Relaxed structures: FeCoPtNi

One point defect at a time was put into FeCoPtNi: Co vacancy; Ni-on-Co antisite; Ni-on-Pt antisite. The perfect cell has 32 atoms. Its lattice was held, and the atoms relaxed.

A neutral Co vacancy in FeCoPtNi (I-4m2), 32-atom cell, spin-polarized, relaxed in r2SCAN:
{"group": "I-4m2", "cell": {"a": 7.417, "c": 14.298}, "sites": [["Co", "2b", 0, 0, 0.5], ["Co", "4f", 0, 0.5, 0.5], ["Co", "8h", 0.2499, 0.2501, 0.75], ["Fe", "8i", 0, 0.243, 0.1215], ["Fe", "8i", 0, 0.248, 0.6257], ["Ni", "2c", 0, 0.5, 0.25], ["Ni", "2d", 0, 0.5, 0.75], ["Ni", "4e", 0, 0, 0.248], ["Ni", "8g", 0.2469, 0.2469, 0.5], ["Pt", "8i", 0, 0.2496, 0.8768], ["Pt", "8i", 0, 0.2516, 0.3744]]}

A neutral Co vacancy in FeCoPtNi (I-4m2), 32-atom cell, spin-polarized, relaxed in PBEsol:
{"group": "I-4m2", "cell": {"a": 7.306, "c": 14.297}, "sites": [["Co", "2c", 0, 0.5, 0.25], ["Co", "4e", 0, 0, 0.2504], ["Co", "8g", 0.2496, 0.2496, 0], ["Fe", "8i", 0, 0.2509, 0.3754], ["Fe", "8i", 0, 0.2546, 0.8727], ["Ni", "2a", 0, 0, 0], ["Ni", "2b", 0, 0, 0.5], ["Ni", "4f", 0, 0.5, 0.5018], ["Ni", "8h", 0.2464, 0.2536, 0.25], ["Pt", "8i", 0, 0.2491, 0.1244], ["Pt", "8i", 0, 0.2518, 0.6272]]}

A neutral Ni-on-Co antisite in FeCoPtNi (I-4m2), 32-atom cell, spin-polarized, relaxed in r2SCAN:
{"group": "I-4m2", "cell": {"a": 7.417, "c": 14.298}, "sites": [["Co", "2b", 0, 0, 0.5], ["Co", "4f", 0, 0.5, 0.0001], ["Co", "8h", 0.2499, 0.2501, 0.25], ["Fe", "8i", 0, 0.2482, 0.1253], ["Fe", "8i", 0, 0.2491, 0.6252], ["Ni", "2a", 0, 0, 0], ["Ni", "2c", 0, 0.5, 0.25], ["Ni", "2d", 0, 0.5, 0.75], ["Ni", "4e", 0, 0, 0.2501], ["Ni", "8g", 0.2482, 0.2482, 0], ["Pt", "8i", 0, 0.2507, 0.3753], ["Pt", "8i", 0, 0.2514, 0.8746]]}

A neutral Ni-on-Co antisite in FeCoPtNi (I-4m2), 32-atom cell, spin-polarized, relaxed in PBEsol:
{"group": "I-4m2", "cell": {"a": 7.306, "c": 14.297}, "sites": [["Co", "2c", 0, 0.5, 0.25], ["Co", "4e", 0, 0, 0.2501], ["Co", "8g", 0.2495, 0.2495, 0], ["Fe", "8i", 0, 0.2509, 0.375], ["Fe", "8i", 0, 0.2515, 0.8757], ["Ni", "2a", 0, 0, 0], ["Ni", "2b", 0, 0, 0.5], ["Ni", "2d", 0, 0.5, 0.75], ["Ni", "4f", 0, 0.5, 0.5], ["Ni", "8h", 0.2499, 0.2501, 0.25], ["Pt", "8i", 0, 0.2489, 0.6248], ["Pt", "8i", 0, 0.2493, 0.1251]]}

A neutral Ni-on-Pt antisite in FeCoPtNi (I-4m2), 32-atom cell, spin-polarized, relaxed in r2SCAN:
{"group": "I-4m2", "cell": {"a": 7.417, "c": 14.298}, "sites": [["Co", "8i", 0, 0.2452, 0.1221], ["Co", "8i", 0, 0.2501, 0.6249], ["Fe", "2c", 0, 0.5, 0.25], ["Fe", "2d", 0, 0.5, 0.75], ["Fe", "4e", 0, 0, 0.2497], ["Fe", "8g", 0.246, 0.246, 0], ["Ni", "2a", 0, 0, 0], ["Ni", "8i", 0, 0.2434, 0.8774], ["Ni", "8i", 0, 0.2507, 0.3752], ["Pt", "2b", 0, 0, 0.5], ["Pt", "4f", 0, 0.5, 0.5002], ["Pt", "8h", 0.25, 0.25, 0.25]]}

A neutral Ni-on-Pt antisite in FeCoPtNi (I-4m2), 32-atom cell, spin-polarized, relaxed in PBEsol:
{"group": "I-4m2", "cell": {"a": 7.306, "c": 14.297}, "sites": [["Co", "8i", 0, 0.2451, 0.1224], ["Co", "8i", 0, 0.25, 0.6249], ["Fe", "2c", 0, 0.5, 0.25], ["Fe", "2d", 0, 0.5, 0.75], ["Fe", "4e", 0, 0, 0.2495], ["Fe", "8g", 0.2454, 0.2454, 0], ["Ni", "2a", 0, 0, 0], ["Ni", "8i", 0, 0.2447, 0.8771], ["Ni", "8i", 0, 0.2501, 0.3752], ["Pt", "2b", 0, 0, 0.5], ["Pt", "4f", 0, 0.5, 0.5002], ["Pt", "8h", 0.2499, 0.2501, 0.25]]}
